Relaxed structures: TaWN2

In TaWN2, every N atom was replaced by C or As. Each began in the structure of TaWN2, and the atoms and the lattice relaxed within its symmetry.

TaWN2 (Imm2), relaxed in r2SCAN (our DFT code):
{"group": "Imm2", "cell": {"a": 2.905, "b": 11.496, "c": 5.012}, "sites": [["N", "2a", 0, 0, 0.6666], ["N", "2b", 0, 0.5, 0.6667], ["N", "4d", 0, 0.25, 0.6661], ["Ta", "4d", 0, 0.3746, 0.0002], ["W", "4d", 0, 0.1248, 0.0004]]}

TaWN2 (Imm2), relaxed in PBEsol (our DFT code):
{"group": "Imm2", "cell": {"a": 2.891, "b": 11.441, "c": 4.994}, "sites": [["N", "2a", 0, 0, 0.666], ["N", "2b", 0, 0.5, 0.6674], ["N", "4d", 0, 0.2498, 0.6662], ["Ta", "4d", 0, 0.1253, 0.0001], ["W", "4d", 0, 0.3751, 0.0003]]}

TaWN2 (Imm2), relaxed in BEEF-vdW (VASP):
{"group": "Imm2", "cell": {"a": 2.922, "b": 11.595, "c": 5.044}, "sites": [["N", "2a", 0, 0, 0.6669], ["N", "2b", 0, 0.5, 0.6663], ["N", "4d", 0, 0.2501, 0.6662], ["Ta", "4d", 0, 0.1254, 0], ["W", "4d", 0, 0.3752, 0.0005]]}

TaWN2 (Imm2), relaxed in r2SCAN+SOC (our DFT code):
{"group": "Imm2", "cell": {"a": 2.904, "b": 11.493, "c": 5.013}, "sites": [["N", "2a", 0, 0, 0.6664], ["N", "2b", 0, 0.5, 0.667], ["N", "4d", 0, 0.25, 0.6661], ["Ta", "4d", 0, 0.3746, 0.0002], ["W", "4d", 0, 0.1247, 0.0003]]}

TaWN2 (Imm2), relaxed in HSE06 (our DFT code):
{"group": "Imm2", "cell": {"a": 2.898, "b": 11.439, "c": 4.991}, "sites": [["N", "2a", 0, 0, 0.3333], ["N", "2b", 0, 0.5, 0.3333], ["N", "4d", 0, 0.2503, 0.3341], ["Ta", "4d", 0, 0.1255, 0.9995], ["W", "4d", 0, 0.3754, 0.9998]]}

TaWN2 (Imm2), relaxed in HISS (our DFT code):
{"group": "Imm2", "cell": {"a": 2.891, "b": 11.403, "c": 4.972}, "sites": [["N", "2a", 0, 0, 0.6662], ["N", "2b", 0, 0.5, 0.6669], ["N", "4d", 0, 0.2494, 0.6657], ["Ta", "4d", 0, 0.3743, 0.0007], ["W", "4d", 0, 0.1244, 0.0004]]}

TaWC2 (Imm2), relaxed in r2SCAN (our DFT code):
{"group": "Imm2", "cell": {"a": 2.969, "b": 11.418, "c": 5.158}, "sites": [["C", "2a", 0, 0, 0.6622], ["C", "2b", 0, 0.5, 0.6747], ["C", "4d", 0, 0.247, 0.665], ["Ta", "4d", 0, 0.1256, 0.0002], ["W", "4d", 0, 0.3755, 0.9996]]}

TaWC2 (Imm2), relaxed in PBEsol (our DFT code):
{"group": "Imm2", "cell": {"a": 2.951, "b": 11.389, "c": 5.127}, "sites": [["C", "2a", 0, 0, 0.6615], ["C", "2b", 0, 0.5, 0.6751], ["C", "4d", 0, 0.2472, 0.6653], ["Ta", "4d", 0, 0.1254, 0.0003], ["W", "4d", 0, 0.3753, 0.9995]]}

TaWC2 (Imm2), relaxed in BEEF-vdW (VASP):
{"group": "Imm2", "cell": {"a": 2.979, "b": 11.488, "c": 5.174}, "sites": [["C", "2a", 0, 0, 0.6747], ["C", "2b", 0, 0.5, 0.6621], ["C", "4d", 0, 0.2529, 0.6651], ["Ta", "4d", 0, 0.3745, 0.0003], ["W", "4d", 0, 0.1246, 0.9996]]}

TaWC2 (Imm2), relaxed in HSE06 (our DFT code):
{"group": "Imm2", "cell": {"a": 2.959, "b": 11.366, "c": 5.146}, "sites": [["C", "2a", 0, 0, 0.6616], ["C", "2b", 0, 0.5, 0.6751], ["C", "4d", 0, 0.2469, 0.6655], ["Ta", "4d", 0, 0.1255, 0.0004], ["W", "4d", 0, 0.3755, 0.9991]]}

TaWC2 (Imm2), relaxed in HISS (our DFT code):
{"group": "Imm2", "cell": {"a": 2.951, "b": 11.316, "c": 5.135}, "sites": [["C", "2a", 0, 0, 0.6746], ["C", "2b", 0, 0.5, 0.6615], ["C", "4d", 0, 0.2533, 0.6657], ["Ta", "4d", 0, 0.3745, 0.0013], ["W", "4d", 0, 0.1243, 0.9983]]}

TaWAs2 (Imm2), relaxed in r2SCAN (our DFT code):
{"group": "Imm2", "cell": {"a": 3.375, "b": 13.556, "c": 5.852}, "sites": [["As", "2a", 0, 0, 0.6622], ["As", "2b", 0, 0.5, 0.6713], ["As", "4d", 0, 0.2494, 0.6665], ["Ta", "4d", 0, 0.1244, 0.9995], ["W", "4d", 0, 0.3744, 0.0006]]}

TaWAs2 (Imm2), relaxed in PBEsol (our DFT code):
{"group": "Imm2", "cell": {"a": 3.342, "b": 13.575, "c": 5.793}, "sites": [["As", "2a", 0, 0, 0.6625], ["As", "2b", 0, 0.5, 0.6711], ["As", "4d", 0, 0.2494, 0.6665], ["Ta", "4d", 0, 0.1244, 0.9997], ["W", "4d", 0, 0.3744, 0.0003]]}

TaWAs2 (Imm2), relaxed in BEEF-vdW (VASP):
{"group": "Imm2", "cell": {"a": 3.384, "b": 13.743, "c": 5.867}, "sites": [["As", "2a", 0, 0, 0.6626], ["As", "2b", 0, 0.5, 0.671], ["As", "4d", 0, 0.2494, 0.6665], ["Ta", "4d", 0, 0.1244, 0.9995], ["W", "4d", 0, 0.3744, 0.0005]]}

TaWAs2 (Imm2), relaxed in r2SCAN+SOC (our DFT code):
{"group": "Imm2", "cell": {"a": 3.375, "b": 13.553, "c": 5.851}, "sites": [["As", "2a", 0, 0, 0.6624], ["As", "2b", 0, 0.5, 0.6711], ["As", "4d", 0, 0.2494, 0.6665], ["Ta", "4d", 0, 0.1245, 0.9994], ["W", "4d", 0, 0.3744, 0.0006]]}

TaWAs2 (Imm2), relaxed in HSE06 (our DFT code):
{"group": "Imm2", "cell": {"a": 3.352, "b": 13.555, "c": 5.813}, "sites": [["As", "2a", 0, 0, 0.6719], ["As", "2b", 0, 0.5, 0.6618], ["As", "4d", 0, 0.2506, 0.6665], ["Ta", "4d", 0, 0.3757, 0.9991], ["W", "4d", 0, 0.1257, 0.0009]]}

TaWAs2 (Imm2), relaxed in HISS (our DFT code):
{"group": "Imm2", "cell": {"a": 3.339, "b": 13.501, "c": 5.79}, "sites": [["As", "2a", 0, 0, 0.672], ["As", "2b", 0, 0.5, 0.6616], ["As", "4d", 0, 0.2506, 0.6665], ["Ta", "4d", 0, 0.3757, 0.9989], ["W", "4d", 0, 0.1257, 0.0011]]}

TaWC2 (Imm2), held on the lattice of TaWN2, relaxed in r2SCAN (our DFT code):
{"group": "Imm2", "cell": {"a": 2.905, "b": 11.496, "c": 5.012}, "sites": [["C", "2a", 0, 0, 0.6619], ["C", "2b", 0, 0.5, 0.6737], ["C", "4d", 0, 0.247, 0.665], ["Ta", "4d", 0, 0.1253, 0.0004], ["W", "4d", 0, 0.3751, 0.0001]]}

TaWC2 (Imm2), held on the lattice of TaWN2, relaxed in PBEsol (our DFT code):
{"group": "Imm2", "cell": {"a": 2.891, "b": 11.441, "c": 4.994}, "sites": [["C", "2a", 0, 0, 0.6614], ["C", "2b", 0, 0.5, 0.6742], ["C", "4d", 0, 0.2473, 0.6653], ["Ta", "4d", 0, 0.1252, 0.0004], ["W", "4d", 0, 0.375, 0.9999]]}

TaWC2 (Imm2), held on the lattice of TaWN2, relaxed in BEEF-vdW (VASP):
{"group": "Imm2", "cell": {"a": 2.922, "b": 11.595, "c": 5.045}, "sites": [["C", "2a", 0, 0, 0.3262], ["C", "2b", 0, 0.5, 0.3382], ["C", "4d", 0, 0.253, 0.335], ["Ta", "4d", 0, 0.3747, 0.9996], ["W", "4d", 0, 0.1249, 0.9999]]}

TaWC2 (Imm2), held on the lattice of TaWN2, relaxed in HSE06 (our DFT code):
{"group": "Imm2", "cell": {"a": 2.898, "b": 11.439, "c": 4.991}, "sites": [["C", "2a", 0, 0, 0.6612], ["C", "2b", 0, 0.5, 0.6742], ["C", "4d", 0, 0.2468, 0.6651], ["Ta", "4d", 0, 0.1253, 0.0004], ["W", "4d", 0, 0.3751, 0]]}

TaWC2 (Imm2), held on the lattice of TaWN2, relaxed in HISS (our DFT code):
{"group": "Imm2", "cell": {"a": 2.891, "b": 11.403, "c": 4.972}, "sites": [["C", "2a", 0, 0, 0.6612], ["C", "2b", 0, 0.5, 0.6738], ["C", "4d", 0, 0.2466, 0.6651], ["Ta", "4d", 0, 0.1253, 0.0009], ["W", "4d", 0, 0.3752, 0.9998]]}
